Orthorhombic Gd3AlP3 from first principles

The starting structure is that of Sr3AlAs3 (Cmce), with Sr replaced by Gd, and As replaced by P.

Method
VASP relaxed the atoms and the lattice in PBE+U, with PBE PAW potentials (Al, P, Gd), a 520 eV cutoff, Gaussian smearing of 0.1 eV, U = 6 eV on Gd f and 5×5×2 k-points along the computed cell's own vectors. The spins are collinear and spin–orbit coupling is left out, so no moment has an orbital part. An atom's moment is the part within a sphere round it, so the atoms' moments needn't add up to the cell's. In a test, a search of spin orders like the one below ended with antiparallel spins for three in four known antiferromagnets, and with parallel ones for seven in eight ferromagnets.

Computing times, on virtual CPUs of a shared Intel Xeon server
Method | k-points | Work | Runs | Total CPU time
PBE+U (VASP) | 5×5×2 | 1 cell of 28 atoms, relaxed | 4 | 83 h
A total includes any relaxation, mostly from another method's geometry, and further runs for band edges, spin states, other properties or references, whose cells and meshes can differ.

The PBE+U formation energy is against the pure elements, each relaxed by the same method, and has no fitted corrections. In a test on known compounds, such values lay typically 0.05 eV per atom from measured enthalpies, and over 0.18 in one case of ten. It doesn't show whether the crystal is stable against other compounds.

Structure
The crystal is orthorhombic, Cmce (No. 64), with a = 17.568 Å, b = 5.945 Å, c = 11.940 Å. These and the sites are of the conventional cell, and the computed one has 28 atoms.

Element | Site | Position | Spin moment in PBE+U (μB)
Al | 8d | 0.0829, 0, 0 | 0.02
P | 8f | 0, 0.2751, 0.3865 | −0.04
P | 16g | 0.1625, 0.2199, 0.1207 | −0.05
Gd | 8f | 0, 0.3106, 0.1525 | 6.96
Gd | 16g | 0.3230, 0.2004, 0.1373 | 6.95

Results
Property | Method and value
Net spin moment of the 28-atom cell | PBE+U gives 87.44 μB
Formation energy | PBE+U gives −1.068 eV/atom
Volume | PBE+U gives 22.27 Å³ per atom

In PBE+U the state given has parallel spins, and no gap or one of under 0.1 eV. Its spins started with sizes of 7 μB on Gd. The crystal was first relaxed from a start with parallel spins, and two other patterns of signs were then tried at that geometry. The first state is the one given. The nearest other had antiparallel spins that cancel, and lay 4 meV per atom of Gd above it. So small a difference leaves the true order open. The relaxation kept the symmetry of the atoms and their starting spins. Any distortions of under 0.02 Å were then averaged out.